Relaxed structures from a DFT study of La on Si's site in GeSi (F-43m)

They can include metastable forms and reference structures, such as a clean host or a free molecule. Learned potentials proposed many of the starting structures, and made any amorphous part.

A periodic cell (Ge64LaSi63, atomic moments summing to 0.5 μB), relaxed in r2SCAN:
128
Lattice="-11.0936 0 11.0936 0 11.0936 11.0936 -11.0936 11.0936 0" pbc="T T T"
Ge -5.545 5.545 -0.002
Ge -5.549 2.78 2.771
Ge -8.325 5.557 2.77
Ge -2.802 5.585 2.785
Ge -11.093 8.339 2.773
Ge -5.554 8.325 2.772
Ge -0.308 2.839 3.083
Si -9.685 9.754 4.11
Si -4.169 4.165 4.163
Si -6.939 6.945 4.157
Si -12.623 12.396 4.302
Ge -8.317 2.784 5.54
Ge -11.093 5.56 5.542
Ge -5.55 5.56 5.542
Ge -8.32 8.377 5.503
Ge -8.32 13.845 5.542
Ge -2.833 2.79 5.606
Ge -0.009 5.581 5.574
Ge -11.09 11.06 5.565
Si -6.928 4.165 6.925
Si -4.159 6.941 6.931
Si -9.719 7.009 6.866
Si -6.929 9.726 6.92
Si -15.264 12.463 6.942
Si -9.719 12.477 6.935
Si -12.484 15.258 6.941
Si -12.489 9.69 6.952
Ge -8.312 5.652 8.223
Ge -2.77 5.56 8.323
Ge -11.096 8.312 8.332
Ge -5.535 8.351 8.308
Ge -13.87 11.092 8.324
Ge -8.322 11.097 8.317
Ge -16.631 13.85 8.312
Ge -11.093 13.873 8.322
Ge -5.55 13.866 8.324
Ge -8.322 16.641 8.319
Ge -11.092 19.419 8.327
Si -9.713 4.261 9.586
Si -12.484 6.911 9.711
Si -6.916 6.961 9.689
Si -15.249 9.695 9.705
Si -9.711 9.713 9.706
Si -4.144 9.728 9.699
Si -17.992 12.371 9.67
Si -12.482 12.485 9.701
Si -6.938 12.479 9.711
Si -15.245 15.258 9.702
Si -9.709 15.26 9.71
Si -12.479 18.04 9.711
Ge -7.543 3.469 10.319
Ge -11.093 5.531 11.128
Ge -5.447 5.654 11.085
Ge -19.412 8.332 11.091
Ge -13.864 8.312 11.097
Ge -8.31 8.332 11.083
Ge -2.728 8.38 11.092
Ge -16.632 11.048 11.13
Ge -11.094 11.104 11.092
Ge -5.543 11.096 11.093
Ge -2.766 13.846 11.094
Ge -13.859 13.876 11.09
Ge -8.32 13.874 11.094
Ge -11.093 16.65 11.096
Ge -22.094 11.169 11.162
La -20.544 13.473 12.233
Si -12.529 4.157 12.529
Si -15.271 6.947 12.479
Si -9.705 6.954 12.476
Si -18.056 9.711 12.524
Si -12.48 9.712 12.474
Si -6.932 9.713 12.483
Si -15.247 12.483 12.467
Si -9.706 12.487 12.48
Si -4.162 12.477 12.491
Si -12.477 15.261 12.48
Si -6.936 15.261 12.482
Si -17.902 15.357 12.487
Si -9.708 18.041 12.478
Si -15.184 18.105 12.492
Si -12.427 20.848 12.458
Ge -19.483 11.165 13.775
Ge -8.353 5.535 13.864
Ge -11.099 8.331 13.872
Ge -5.558 8.313 13.869
Ge -13.869 11.096 13.866
Ge -8.318 11.103 13.868
Ge -16.638 13.843 13.878
Ge -11.092 13.873 13.867
Ge -13.862 16.652 13.865
Ge -13.883 22.154 13.86
Si -18.05 12.438 15.233
Si -12.474 12.48 15.249
Si -15.251 15.258 15.245
Si -12.476 18.034 15.247
Si -12.485 6.947 15.259
Si -15.26 9.711 15.251
Si -9.701 9.712 15.252
Si -6.929 12.486 15.255
Si -20.845 15.25 15.3
Si -9.707 15.263 15.252
Si -18.029 18.005 15.257
Si -15.27 20.784 15.26
Ge -13.869 8.337 16.643
Ge -8.323 8.313 16.636
Ge -16.63 11.115 16.639
Ge -11.092 11.095 16.643
Ge -5.55 11.092 16.64
Ge -13.86 13.872 16.631
Ge -16.641 16.624 16.645
Ge -13.869 19.406 16.642
Si -12.478 9.712 18.034
Si -15.25 12.498 18.021
Si -9.695 12.484 18.021
Si -18.037 15.243 18.026
Si -12.473 15.257 18.022
Si -20.8 18.042 18.043
Si -15.256 18.022 18.028
Si -18.024 20.789 18.021
Ge -8.357 11.047 19.404
Ge -13.865 11.119 19.4
Ge -11.105 13.844 19.411
Ge -13.871 16.626 19.413
Ge -16.645 19.404 19.417
Si -12.46 12.439 20.823
Si -15.25 15.243 20.808
Si -18.033 18.023 20.806
Si -20.844 20.805 20.83

A periodic cell (Ge64LaSi63, charge -1), relaxed in r2SCAN:
128
Lattice="-11.0936 0 11.0936 0 11.0936 11.0936 -11.0936 11.0936 0" pbc="T T T"
Ge -8.328 8.325 0.003
Ge -11.092 8.325 2.767
Ge -5.593 8.339 2.778
Ge -0.665 3.396 3.442
Si -9.667 9.732 4.104
Si -4.141 4.135 4.162
Si -6.931 6.911 4.164
Si -12.494 12.367 4.164
Ge -5.545 5.51 5.549
Ge -8.316 8.34 5.5
Ge -2.774 8.3 5.542
Ge -11.064 11.04 5.545
Ge -5.545 11.086 5.549
Ge -13.87 13.784 5.539
Ge -8.293 13.823 5.541
Si -4.163 6.913 6.931
Si -9.715 6.984 6.879
Si -12.484 9.695 6.934
Si -6.932 9.695 6.926
Si -15.26 12.441 6.929
Si -9.714 12.471 6.927
Si -12.492 15.228 6.902
Si -6.932 4.135 6.954
Ge -8.344 5.592 8.256
Ge -11.101 8.31 8.313
Ge -5.553 8.301 8.319
Ge -13.873 11.076 8.316
Ge -8.322 11.082 8.31
Ge -2.781 11.085 8.314
Ge -16.65 13.784 8.319
Ge -11.104 13.858 8.31
Ge -5.549 13.857 8.321
Ge -13.876 16.602 8.312
Ge -8.327 16.637 8.323
Ge -11.104 19.432 8.363
Si -9.749 4.216 9.627
Si -12.498 6.923 9.691
Si -6.941 6.917 9.707
Si -15.254 9.695 9.705
Si -9.713 9.702 9.7
Si -4.16 9.694 9.699
Si -18.026 12.367 9.697
Si -12.488 12.471 9.7
Si -6.936 12.467 9.704
Si -15.285 15.228 9.696
Si -9.714 15.243 9.7
Si -12.491 18.003 9.697
Ge -7.644 3.406 10.42
Ge -11.099 5.562 11.089
Ge -13.873 8.31 11.089
Ge -8.316 8.322 11.084
Ge -16.643 11.04 11.124
Ge -11.098 11.086 11.09
Ge -5.541 11.082 11.09
Ge -2.767 13.821 11.067
Ge -13.878 13.858 11.083
Ge -8.321 13.857 11.089
Ge -11.096 16.629 11.092
Ge -5.555 16.637 11.094
Ge -16.584 16.685 11.11
Ge -13.825 19.433 11.084
Ge -22.065 11.184 11.218
Si -12.56 4.216 12.44
Si -12.43 20.826 12.436
Si -15.309 6.983 12.474
Si -9.711 6.952 12.478
Si -18.083 9.732 12.52
Si -12.487 9.703 12.476
Si -6.931 9.703 12.48
Si -15.261 12.472 12.473
Si -9.71 12.476 12.478
Si -4.16 12.47 12.483
La -20.802 13.585 12.47
Si -12.488 15.243 12.473
Si -6.935 15.243 12.481
Si -17.952 15.312 12.524
Si -9.71 18.022 12.478
Si -15.205 18.077 12.48
Ge -19.539 11.185 13.741
Ge -13.931 5.592 13.845
Ge -13.873 22.13 13.832
Ge -8.319 5.568 13.869
Ge -11.104 8.323 13.874
Ge -13.878 11.082 13.866
Ge -8.323 11.085 13.865
Ge -16.647 13.824 13.895
Ge -11.099 13.857 13.866
Ge -5.546 13.857 13.87
Ge -13.865 16.638 13.862
Ge -8.325 16.629 13.863
Ge -16.638 19.404 13.867
Si -12.479 6.916 15.248
Si -18.056 12.395 15.225
Si -15.251 15.246 15.247
Si -12.476 18.025 15.245
Si -15.26 9.695 15.256
Si -9.707 9.703 15.257
Si -12.483 12.467 15.252
Si -6.935 12.47 15.253
Si -9.707 15.244 15.253
Si -20.758 15.311 15.33
Si -18.016 18.02 15.266
Si -15.262 20.789 15.252
Ge -11.098 11.083 16.647
Ge -13.867 13.857 16.64
Ge -8.319 13.857 16.642
Ge -16.639 16.619 16.643
Ge -11.093 16.637 16.633
Ge -19.414 19.405 16.644
Ge -13.87 19.4 16.636
Ge -16.644 22.171 16.638
Ge -22.17 16.684 16.697
Si -12.488 9.694 18.028
Si -15.255 12.472 18.026
Si -9.704 12.47 18.029
Si -18.035 15.246 18.03
Si -12.472 15.244 18.024
Si -15.257 18.017 18.026
Si -18.03 20.789 18.021
Si -20.801 18.078 18.076
Ge -11.122 13.82 19.421
Ge -13.874 16.615 19.407
Ge -16.646 19.4 19.413
Ge -19.451 22.13 19.41
Si -12.456 12.391 20.827
Si -15.258 15.244 20.809
Si -18.037 18.024 20.805
Si -20.847 20.824 20.852

A periodic cell (Ge64LaSi63, charge -1), relaxed in r2SCAN:
128
Lattice="-11.0936 0 11.0936 0 11.0936 11.0936 -11.0936 11.0936 0" pbc="T T T"
Ge -5.562 2.776 2.795
Ge -8.328 5.549 2.781
Ge -11.089 8.341 2.773
Ge -5.565 8.314 2.788
Ge -0.936 3.672 3.712
Si -9.645 9.726 4.123
Si -4.191 4.181 4.183
Si -6.957 6.941 4.18
Si -12.653 12.454 4.323
Ge -11.076 11.08 5.54
Ge -8.314 13.828 5.534
Ge -8.333 2.769 5.567
Ge -11.099 5.545 5.557
Ge -5.582 5.55 5.572
Ge -8.343 8.326 5.569
Ge -2.788 8.323 5.562
Ge -5.546 11.095 5.562
Ge -2.926 2.78 5.698
Si -12.484 9.706 6.929
Si -6.941 9.713 6.944
Si -9.724 12.49 6.943
Si -6.957 4.161 6.963
Si -9.716 6.932 6.952
Si -4.179 6.938 6.953
Si -12.501 15.275 6.957
Si -15.374 12.465 7.051
Ge -13.863 5.539 8.328
Ge -8.346 5.541 8.342
Ge -11.107 8.32 8.332
Ge -5.568 8.321 8.34
Ge -19.405 11.087 8.329
Ge -13.873 11.09 8.325
Ge -8.333 11.097 8.326
Ge -2.79 11.094 8.321
Ge -11.115 13.873 8.333
Ge -5.551 13.862 8.328
Ge -8.322 16.625 8.317
Ge -11.109 19.393 8.325
Ge -11.091 2.77 8.353
Ge -16.746 13.856 8.424
Ge -13.891 16.64 8.351
Si -12.491 6.933 9.724
Si -6.949 6.929 9.723
Si -15.256 9.709 9.706
Si -9.714 9.708 9.716
Si -4.172 9.713 9.716
Si -12.495 12.483 9.719
Si -6.943 12.482 9.716
Si -15.282 15.252 9.726
Si -9.716 15.257 9.712
Si -12.5 18.03 9.726
Si -9.668 4.127 9.752
Si -18.14 12.495 9.82
Ge -11.078 5.539 11.083
Ge -13.88 8.327 11.1
Ge -8.335 8.316 11.11
Ge -2.795 8.323 11.113
Ge -16.65 11.09 11.088
Ge -11.1 11.094 11.099
Ge -5.556 11.096 11.107
Ge -2.754 13.824 11.093
Ge -13.884 13.865 11.106
Ge -8.329 13.868 11.102
Ge -16.656 16.635 11.115
Ge -11.102 16.641 11.102
Ge -5.544 16.624 11.096
Ge -8.31 19.389 11.087
Ge -19.572 13.762 11.264
Si -18.062 15.223 12.444
Si -12.444 20.813 12.42
Si -12.522 4.207 12.463
Si -9.723 6.933 12.499
Si -15.297 6.971 12.472
Si -17.995 9.67 12.469
Si -12.489 9.713 12.489
Si -6.944 9.708 12.49
Si -15.273 12.479 12.489
Si -9.715 12.483 12.491
Si -4.171 12.487 12.497
Si -12.488 15.254 12.486
Si -6.94 15.256 12.49
Si -15.27 18.026 12.49
Si -9.712 18.03 12.484
La -21.621 12.739 13.236
Ge -19.344 11.078 13.766
Ge -19.397 16.631 13.849
Ge -13.865 22.166 13.847
Ge -13.931 5.604 13.857
Ge -11.106 8.329 13.881
Ge -13.88 11.094 13.874
Ge -8.326 11.094 13.878
Ge -16.668 13.865 13.871
Ge -11.102 13.866 13.879
Ge -13.874 16.641 13.874
Ge -16.654 19.41 13.88
Si -18.023 12.422 15.24
Si -12.473 18.031 15.249
Si -12.492 6.948 15.268
Si -15.265 9.706 15.263
Si -9.714 9.712 15.266
Si -12.489 12.477 15.264
Si -6.944 12.482 15.271
Si -15.263 15.245 15.251
Si -20.776 15.287 15.282
Si -9.71 15.254 15.263
Si -18.042 18.024 15.264
Si -15.251 20.794 15.256
Ge -16.644 16.633 16.64
Ge -13.867 19.402 16.642
Ge -16.644 22.18 16.647
Ge -11.1 11.093 16.656
Ge -13.873 13.867 16.65
Ge -22.169 16.687 16.692
Ge -19.415 19.42 16.654
Si -12.491 9.706 18.039
Si -15.259 12.476 18.033
Si -9.715 12.476 18.049
Si -18.032 15.242 18.019
Si -12.474 15.242 18.042
Si -15.256 18.018 18.033
Si -18.022 20.801 18.03
Si -20.788 18.058 18.059
Ge -16.642 19.403 19.417
Si -20.783 20.742 20.75
Si -12.463 12.418 20.796
Si -15.24 15.239 20.81
Si -18.023 18.002 20.798
Ge -22.088 22.136 22.092

A periodic cell (Ge27LaSi26, charge -1), relaxed in r2SCAN:
54
Lattice="-8.3202 0 8.3202 0 8.3202 8.3202 -8.3202 8.3202 0" pbc="T T T"
Ge -2.751 2.766 0.017
Ge -5.526 2.781 2.777
Ge -8.312 5.541 2.788
Ge -11.057 8.365 2.841
Ge -8.267 11.137 3.01
Si -6.887 6.96 4.111
Si -4.126 4.155 4.179
Si -9.677 9.745 4.256
Ge -2.943 8.29 5.367
Ge -5.569 5.532 5.519
Ge -11.046 5.523 5.568
Ge -8.277 8.278 5.561
Ge -13.778 8.362 5.556
Ge -11.033 11.123 5.596
Si -4.169 6.907 6.915
Si -12.375 9.733 6.94
Si -6.908 9.704 6.936
Si -6.839 4.106 6.96
Si -9.642 6.892 6.969
Si -9.661 12.544 6.96
Ge -0.807 7.508 7.498
Ge -13.826 5.55 8.323
Ge -11.057 8.272 8.332
Ge -5.526 8.3 8.321
Ge -13.695 11.046 8.347
Ge -8.297 11.093 8.32
Ge -8.259 5.477 8.357
Ge -11.09 13.884 8.366
La -7.788 1.457 8.957
Si -6.891 6.91 9.724
Si -12.507 6.974 9.741
Si -9.685 9.7 9.703
Si -4.143 9.694 9.722
Si -12.455 12.491 9.719
Si -6.915 12.496 9.705
Si -9.655 4.134 9.798
Si -9.717 15.281 9.769
Ge -14.11 8.402 10.833
Ge -11.108 5.547 11.07
Ge -8.299 8.297 11.085
Ge -11.106 11.05 11.091
Ge -13.814 13.855 11.12
Si -12.647 9.658 12.3
Si -9.702 6.92 12.462
Si -6.902 9.688 12.474
Si -9.701 12.45 12.469
Si -15.196 12.55 12.545
Si -12.426 15.26 12.512
Ge -13.834 11.063 13.849
Ge -8.301 11.068 13.861
Ge -16.573 13.925 13.893
Si -9.905 9.694 15.042
Si -12.459 12.466 15.254
Si -15.161 15.314 15.261

A periodic cell (Ge27LaSi26, charge +1), relaxed in r2SCAN:
54
Lattice="-8.3202 0 8.3202 0 8.3202 8.3202 -8.3202 8.3202 0" pbc="T T T"
Ge -2.801 2.78 0.055
Ge -5.554 5.542 0.06
Ge -5.722 8.415 2.731
Ge -5.542 2.763 2.824
Ge -2.814 5.547 2.751
Ge -8.244 5.48 2.927
Ge -11.119 8.37 2.911
Si -4.158 4.173 4.185
Si -6.897 6.983 4.223
Si -9.623 9.756 4.163
Ge -11.047 11.102 5.517
Ge -5.537 5.552 5.571
Ge -13.902 8.342 5.641
Ge -8.329 8.321 5.594
Ge -8.275 2.733 5.659
Ge -11.085 5.548 5.651
Si -4.173 6.979 6.933
Si -6.927 9.721 6.949
Si -9.644 12.469 6.9
Si -6.904 4.213 7.011
Si -9.694 6.951 7.011
Si -12.403 9.744 6.968
Ge -0.708 7.591 7.849
Ge -2.597 5.703 8.243
Ge -5.096 3.208 8.265
Ge -8.31 11.092 8.347
Ge -8.333 5.544 8.407
Ge -11.098 8.313 8.405
Ge -5.553 8.335 8.35
La -15.259 9.447 8.582
Si -6.915 6.947 9.745
Si -9.69 9.724 9.748
Si -9.703 4.13 9.779
Si -12.549 6.989 9.79
Si -4.163 9.695 9.758
Si -6.933 12.464 9.756
Si -12.248 12.689 9.846
Si -9.65 15.264 10.011
Ge -16.565 10.902 10.898
Ge -8.324 8.309 11.13
Ge -13.835 13.912 11.149
Ge -11.041 11.097 11.168
Si -15.248 12.348 12.314
Si -12.569 9.718 12.412
Si -9.742 6.917 12.464
Si -6.939 9.698 12.521
Si -9.684 12.467 12.616
Si -12.479 15.266 12.604
Ge -8.306 5.408 13.678
Ge -11.181 8.34 13.767
Ge -13.883 11.1 13.853
Si -9.851 9.685 15.236
Si -15.32 15.05 15.165
Si -12.516 12.469 15.282

A periodic cell (Ge64LaSi63, atomic moments summing to 0.5 μB), relaxed in r2SCAN:
128
Lattice="-11.0936 0 11.0936 0 11.0936 11.0936 -11.0936 11.0936 0" pbc="T T T"
Ge -5.546 2.781 2.775
Ge -8.318 5.559 2.77
Ge -11.09 8.341 2.772
Ge -5.549 8.327 2.777
Ge -0.302 2.842 3.073
Si -9.692 9.754 4.115
Si -4.162 4.174 4.16
Si -6.936 6.95 4.16
Si -12.61 12.398 4.296
Ge -5.551 0 5.55
Ge -8.316 2.784 5.542
Ge -11.09 5.559 5.539
Ge -5.544 5.563 5.543
Ge -8.321 8.378 5.505
Ge -8.313 13.843 5.533
Ge -2.826 2.791 5.606
Ge -13.868 8.317 5.552
Ge -11.083 11.065 5.574
Si -6.928 4.176 6.924
Si -9.719 7.011 6.873
Si -4.154 6.952 6.931
Si -6.927 9.73 6.92
Si -15.266 12.468 6.949
Si -9.712 12.488 6.937
Si -12.475 15.269 6.941
Si -12.484 9.696 6.956
Ge -8.313 5.651 8.23
Ge -2.762 5.566 8.322
Ge -11.094 8.314 8.335
Ge -5.533 8.354 8.312
Ge -13.867 11.093 8.33
Ge -8.316 11.101 8.316
Ge -16.641 13.858 8.326
Ge -11.092 13.875 8.325
Si -9.713 4.256 9.595
Si -12.474 6.908 9.714
Si -6.919 6.973 9.695
Si -15.242 9.693 9.71
Si -9.705 9.718 9.704
Si -4.141 9.734 9.705
Si -17.998 12.363 9.691
Si -12.479 12.488 9.708
Si -6.931 12.486 9.707
Si -15.238 15.272 9.704
Si -9.705 15.264 9.71
Si -12.475 18.047 9.716
Ge -7.534 3.472 10.318
Ge -16.637 5.547 11.092
Ge -11.081 5.53 11.133
Ge -5.435 5.671 11.087
Ge -19.408 8.334 11.092
Ge -13.852 8.309 11.097
Ge -8.312 8.339 11.091
Ge -2.706 8.401 11.097
Ge -16.617 11.045 11.136
Ge -11.09 11.099 11.094
Ge -5.539 11.103 11.096
Ge -13.859 13.88 11.092
Ge -8.317 13.871 11.094
Ge -11.086 16.654 11.096
Ge -22.048 11.19 11.2
La -20.488 13.499 12.268
Si -12.523 4.163 12.52
Si -15.268 6.953 12.478
Si -9.7 6.957 12.479
Si -18.046 9.71 12.522
Si -12.479 9.717 12.477
Si -6.926 9.72 12.484
Si -15.244 12.488 12.472
Si -9.704 12.49 12.48
Si -4.157 12.49 12.488
Si -12.472 15.267 12.479
Si -6.933 15.262 12.482
Si -17.895 15.375 12.487
Si -9.703 18.046 12.48
Si -15.172 18.125 12.49
Si -12.41 20.876 12.471
Ge -19.502 11.14 13.757
Ge -8.352 5.536 13.864
Ge -13.889 5.59 13.872
Ge -11.09 8.337 13.867
Ge -5.555 8.315 13.871
Ge -13.864 11.099 13.868
Ge -8.317 11.101 13.868
Ge -2.795 11.067 13.863
Ge -16.642 13.842 13.875
Ge -11.09 13.873 13.867
Ge -13.857 16.656 13.863
Si -18.06 12.423 15.217
Si -15.249 15.264 15.243
Si -9.702 15.267 15.249
Si -12.474 18.043 15.249
Si -12.477 6.955 15.253
Si -15.254 9.719 15.254
Si -9.699 9.717 15.256
Si -12.474 12.486 15.252
Si -6.93 12.489 15.255
Si -20.841 15.258 15.302
Si -18.028 18.007 15.256
Si -15.271 20.789 15.262
Ge -13.861 8.339 16.642
Ge -8.32 8.313 16.635
Ge -16.633 11.117 16.634
Ge -11.088 11.099 16.642
Ge -13.859 13.874 16.636
Ge -16.638 16.627 16.644
Ge -11.095 5.593 16.668
Si -12.474 9.721 18.035
Si -15.245 12.49 18.025
Si -9.694 12.488 18.022
Si -18.035 15.247 18.022
Si -12.467 15.264 18.026
Si -15.252 18.024 18.03
Si -18.025 20.792 18.023
Si -20.798 18.055 18.051
Ge -13.852 11.121 19.413
Ge -8.354 11.05 19.401
Ge -11.101 13.841 19.417
Ge -16.637 13.868 19.412
Ge -19.41 16.642 19.413
Ge -13.867 16.627 19.416
Ge -22.184 19.433 19.434
Ge -16.639 19.407 19.416
Si -12.437 12.427 20.839
Si -15.248 15.246 20.809
Si -18.03 18.03 20.804
Si -20.835 20.822 20.838
Ge -13.85 13.845 22.18

A periodic cell (Ge27LaSi26, atomic moments summing to 0.5 μB), relaxed in r2SCAN:
54
Lattice="-8.3202 0 8.3202 0 8.3202 8.3202 -8.3202 8.3202 0" pbc="T T T"
Ge -2.837 5.577 2.771
Ge -0.53 3.137 3.316
Si -6.909 6.964 4.072
Si -4.16 4.135 4.159
Si -9.764 9.538 4.215
Ge -5.55 5.597 5.462
Ge -2.769 8.312 5.544
Ge -5.53 11.009 5.541
Ge -8.289 8.228 5.56
Ge -11.121 11.028 5.566
Ge -8.319 13.893 5.619
Si -6.939 4.195 6.824
Si -9.709 6.862 6.935
Si -4.142 6.911 6.915
Si -12.473 9.518 6.923
Si -6.944 9.666 6.937
Si -9.717 12.451 6.931
Ge -4.891 3.269 7.68
Ge -8.302 5.492 8.34
Ge -5.535 8.28 8.308
Ge -2.763 11.01 8.308
Ge -8.325 11.061 8.317
Ge -5.548 13.831 8.323
Ge -11.012 13.917 8.325
Ge -11.08 8.22 8.363
Ge -16.469 8.403 8.485
Si -9.801 4.176 9.702
Si -12.556 6.944 9.742
Si -6.933 6.919 9.708
Si -9.705 9.666 9.698
Si -4.161 9.663 9.719
La -15.198 10.8 9.651
Si -6.935 12.447 9.707
Si -12.373 12.521 9.725
Si -9.621 15.284 9.682
Ge -14.023 8.401 10.922
Ge -8.331 8.28 11.107
Ge -11.099 11.015 11.11
Ge -5.545 11.059 11.095
Ge -13.891 13.814 11.084
Ge -8.319 13.835 11.092
Ge -11.107 16.543 11.063
Si -12.527 9.59 12.429
Si -9.718 6.903 12.496
Si -6.921 9.664 12.48
Si -9.692 12.431 12.472
Si -12.482 15.179 12.486
Si -15.247 12.497 12.585
Ge -8.33 11.012 13.878
Ge -11.094 13.784 13.87
Ge -13.912 16.533 13.858
Si -9.654 9.589 15.305
Si -12.49 12.426 15.268
Si -15.29 15.264 15.335

A periodic cell (Ge64LaSi63, atomic moments summing to 0.6 μB), relaxed in r2SCAN:
128
Lattice="-11.0936 0 11.0936 0 11.0936 11.0936 -11.0936 11.0936 0" pbc="T T T"
Ge -5.546 5.542 0.006
Ge -5.552 2.775 2.778
Ge -8.326 5.551 2.774
Ge -2.806 5.587 2.785
Ge -11.097 8.328 2.781
Ge -5.565 8.324 2.778
Ge -0.318 2.861 3.099
Si -9.696 9.746 4.12
Si -4.169 4.167 4.164
Si -6.943 6.94 4.164
Si -12.61 12.391 4.291
Ge -8.32 2.776 5.544
Ge -11.092 5.55 5.549
Ge -5.551 5.553 5.547
Ge -8.327 8.366 5.509
Ge -8.32 13.834 5.543
Ge -2.826 2.785 5.601
Ge -0.008 5.582 5.581
Ge -2.78 8.331 5.556
Ge -11.091 11.057 5.574
Si -6.933 4.164 6.928
Si -4.162 6.937 6.939
Si -9.721 7.001 6.88
Si -6.933 9.718 6.923
Si -15.263 12.46 6.941
Si -9.721 12.477 6.942
Si -12.483 15.259 6.945
Si -12.49 9.686 6.957
Ge -8.319 5.638 8.236
Ge -11.099 8.305 8.338
Ge -5.543 8.34 8.317
Ge -13.871 11.086 8.329
Ge -8.324 11.09 8.319
Ge -16.632 13.845 8.31
Ge -11.098 13.868 8.329
Ge -5.55 13.86 8.328
Ge -13.865 16.643 8.328
Ge -8.322 16.636 8.324
Ge -11.099 19.411 8.334
Si -9.723 4.252 9.601
Si -12.486 6.905 9.716
Si -6.926 6.955 9.7
Si -15.249 9.69 9.712
Si -9.713 9.71 9.709
Si -4.15 9.718 9.709
Si -17.989 12.366 9.671
Si -12.485 12.48 9.708
Si -6.942 12.478 9.713
Si -15.252 15.256 9.707
Si -9.712 15.259 9.713
Si -12.483 18.032 9.717
Ge -7.572 3.437 10.352
Ge -11.096 5.528 11.138
Ge -5.469 5.631 11.095
Ge -19.414 8.326 11.095
Ge -13.862 8.305 11.104
Ge -8.318 8.327 11.091
Ge -16.628 11.043 11.136
Ge -11.097 11.095 11.097
Ge -5.548 11.091 11.095
Ge -2.766 13.835 11.1
Ge -13.864 13.87 11.094
Ge -8.323 13.869 11.097
Ge -11.093 16.645 11.101
Ge -13.831 19.454 11.101
Ge -22.096 11.121 11.184
La -20.589 13.435 12.221
Si -12.534 4.16 12.531
Si -15.277 6.951 12.486
Si -9.711 6.952 12.485
Si -18.061 9.712 12.524
Si -12.484 9.71 12.482
Si -6.935 9.71 12.487
Si -15.249 12.48 12.476
Si -9.708 12.484 12.483
Si -4.168 12.475 12.495
Si -17.929 15.337 12.507
Si -12.48 15.258 12.483
Si -6.938 15.258 12.486
Si -9.71 18.039 12.484
Si -15.203 18.09 12.495
Si -12.444 20.831 12.473
Ge -19.509 11.142 13.767
Ge -8.366 5.528 13.873
Ge -11.102 8.327 13.879
Ge -13.873 11.088 13.873
Ge -8.322 11.096 13.872
Ge -16.645 13.827 13.888
Ge -11.095 13.866 13.87
Ge -13.866 16.644 13.868
Ge -16.66 19.397 13.873
Ge -13.893 22.149 13.866
Si -18.068 12.415 15.228
Si -12.488 6.945 15.265
Si -15.266 9.708 15.257
Si -9.705 9.711 15.26
Si -12.481 12.48 15.254
Si -6.934 12.482 15.258
Si -20.846 15.25 15.311
Si -15.255 15.254 15.251
Si -9.708 15.259 15.254
Si -18.036 17.998 15.261
Si -12.48 18.027 15.256
Si -15.279 20.779 15.263
Ge -16.639 11.108 16.641
Ge -11.098 11.091 16.645
Ge -13.865 13.865 16.644
Ge -19.421 19.398 16.639
Ge -13.873 19.402 16.645
Ge -16.649 22.179 16.644
Ge -16.644 16.62 16.651
Si -12.482 9.71 18.04
Si -15.254 12.484 18.031
Si -9.699 12.477 18.023
Si -18.04 15.239 18.03
Si -12.473 15.254 18.035
Si -20.804 18.041 18.05
Si -15.258 18.019 18.034
Si -18.03 20.785 18.024
Ge -13.865 11.108 19.416
Ge -11.105 13.826 19.424
Ge -13.876 16.619 19.421
Ge -16.647 19.401 19.42
Ge -19.454 22.135 19.406
Si -12.453 12.415 20.844
Si -15.253 15.238 20.817
Si -18.033 18.022 20.811
Si -20.845 20.795 20.829

A periodic cell (Ge27LaSi26, atomic moments summing to 0.5 μB), relaxed in r2SCAN:
54
Lattice="-8.3202 0 8.3202 0 8.3202 8.3202 -8.3202 8.3202 0" pbc="T T T"
Ge -2.774 2.793 0.053
Ge -5.568 5.577 0.054
Ge -5.549 2.792 2.802
Ge -8.351 5.522 2.836
Ge -11.125 8.317 2.832
Ge -5.681 8.365 2.86
Si -9.55 9.714 4.005
Si -4.144 4.2 4.155
Si -6.978 6.951 4.197
Ge -2.594 2.781 5.361
Ge -5.567 5.592 5.527
Ge -11.132 5.532 5.614
Ge -8.358 8.323 5.574
Ge -2.775 8.33 5.577
Ge -5.565 11.105 5.569
Si -12.284 9.713 6.747
Si -6.999 4.228 6.932
Si -6.954 9.717 6.95
Si -9.692 12.493 6.918
Si -9.738 6.944 6.972
Si -4.177 6.965 6.956
Ge -4.714 3.626 7.529
Ge -5.56 8.344 8.348
Ge -8.332 11.105 8.339
Ge -11.128 13.835 8.328
Ge -8.361 5.558 8.391
Ge -11.126 8.328 8.381
Ge -8.506 16.506 8.426
La -14.558 9.83 8.769
Si -6.934 6.947 9.733
Si -9.712 9.724 9.737
Si -4.165 9.717 9.745
Si -6.957 12.496 9.745
Si -9.673 4.128 9.789
Si -12.549 6.981 9.809
Si -12.506 12.46 9.826
Si -9.819 15.172 9.796
Ge -16.419 10.949 10.876
Ge -11.088 5.57 11.082
Ge -8.33 8.321 11.121
Ge -11.109 11.039 11.168
Ge -13.925 13.862 11.157
Si -9.724 6.946 12.507
Si -12.524 9.662 12.537
Si -6.944 9.726 12.501
Si -15.312 12.422 12.457
Si -9.736 12.473 12.547
Si -12.505 15.247 12.537
Ge -8.309 5.539 13.846
Ge -5.596 8.32 13.908
Ge -8.345 11.051 13.926
Si -9.739 9.671 15.329
Si -12.521 12.477 15.318
Si -15.334 15.244 15.311
